Relaxed structures: InGa3Te3Se

In InGa3Te3Se, one Ga atom in 12 (site 1 of 3) was replaced by Ge or Hg. All runs used one cell of 32 atoms, in which the atoms and the lattice relaxed.

Ge substituting for Ga (site 1 of 3) in InGa3Te3Se (P3m1), 1 in 12, relaxed in r2SCAN+D3(BJ) (VASP):
{"group": "P3m1", "cell": {"a": 8.123, "c": 16.964}, "sites": [["Ga", "1a", 0, 0, 0.6723], ["Ga", "1c", "2/3", "1/3", 0.1761], ["Ga", "3d", 0.1665, 0.333, 0.1759], ["Ga", "3d", 0.5017, 0.0035, 0.675], ["Ga", "3d", 0.5025, 0.005, 0.8183], ["Ge", "1a", 0, 0, 0.8208], ["In", "1c", "2/3", "1/3", 0.3304], ["In", "3d", 0.1665, 0.333, 0.3302], ["Se", "1a", 0, 0, 0.4041], ["Se", "3d", 0, 0.5, 0.4039], ["Te", "1a", 0, 0, 0.1007], ["Te", "1c", "2/3", "1/3", 0.5984], ["Te", "1c", "2/3", "1/3", 0.8966], ["Te", "3d", 0.1673, 0.3346, 0.6011], ["Te", "3d", 0.1689, 0.3378, 0.8947], ["Te", "3d", 0.5002, 0.0004, 0.1012]]}

Ge substituting for Ga (site 1 of 3) in InGa3Te3Se (P3m1), 1 in 12, relaxed in rev-vdW-DF2 (VASP):
{"group": "P3m1", "cell": {"a": 8.208, "c": 16.888}, "sites": [["Ga", "1a", 0, 0, 0.6693], ["Ga", "1c", "2/3", "1/3", 0.1746], ["Ga", "3d", 0.1663, 0.3325, 0.1748], ["Ga", "3d", 0.5025, 0.0049, 0.6744], ["Ga", "3d", 0.5035, 0.0069, 0.8199], ["Ge", "1a", 0, 0, 0.8203], ["In", "1c", "2/3", "1/3", 0.3312], ["In", "3d", 0.1663, 0.3327, 0.3313], ["Se", "1a", 0, 0, 0.4069], ["Se", "3d", 0.5002, 0.0004, 0.4064], ["Te", "1a", 0, 0, 0.0978], ["Te", "1c", "2/3", "1/3", 0.5954], ["Te", "1c", "2/3", "1/3", 0.901], ["Te", "3d", 0.1668, 0.3335, 0.8971], ["Te", "3d", 0.1678, 0.3356, 0.599], ["Te", "3d", 0.5, 0.0001, 0.0983]]}

Hg substituting for Ga (site 1 of 3) in InGa3Te3Se (P3m1), 1 in 12, spin-polarized, relaxed in r2SCAN+D3(BJ) (VASP):
{"group": "P3m1", "cell": {"a": 8.176, "c": 16.792}, "sites": [["Ga", "1a", 0, 0, 0.6639], ["Ga", "1c", "2/3", "1/3", 0.1742], ["Ga", "3d", 0.0044, 0.5022, 0.6785], ["Ga", "3d", 0.0108, 0.5054, 0.8246], ["Ga", "3d", 0.1669, 0.3337, 0.174], ["Hg", "1a", 0, 0, 0.8111], ["In", "1c", "2/3", "1/3", 0.3299], ["In", "3d", 0.167, 0.3339, 0.3297], ["Se", "1a", 0, 0, 0.4022], ["Se", "3d", 0.5001, 0.0002, 0.4028], ["Te", "1a", 0, 0, 0.1], ["Te", "1c", "2/3", "1/3", 0.6079], ["Te", "1c", "2/3", "1/3", 0.8896], ["Te", "3d", 0.1699, 0.3398, 0.8989], ["Te", "3d", 0.1704, 0.3408, 0.5988], ["Te", "3d", 0.5002, 0.0003, 0.0997]]}

Hg substituting for Ga (site 1 of 3) in InGa3Te3Se (P3m1), 1 in 12, spin-polarized, relaxed in rev-vdW-DF2 (VASP):
{"group": "P3m1", "cell": {"a": 8.239, "c": 16.797}, "sites": [["Ga", "1a", 0, 0, 0.6634], ["Ga", "1c", "2/3", "1/3", 0.1731], ["Ga", "3d", 0.0048, 0.5024, 0.6783], ["Ga", "3d", 0.0115, 0.5057, 0.8258], ["Ga", "3d", 0.1669, 0.3339, 0.1729], ["Hg", "1a", 0, 0, 0.812], ["In", "1c", "2/3", "1/3", 0.3302], ["In", "3d", 0.167, 0.3341, 0.3299], ["Se", "1a", 0, 0, 0.4039], ["Se", "3d", 0.5001, 0.0002, 0.4047], ["Te", "1a", 0, 0, 0.0975], ["Te", "1c", "2/3", "1/3", 0.6064], ["Te", "1c", "2/3", "1/3", 0.892], ["Te", "3d", 0.1695, 0.3391, 0.9017], ["Te", "3d", 0.1707, 0.3413, 0.5967], ["Te", "3d", 0.5002, 0.0003, 0.097]]}
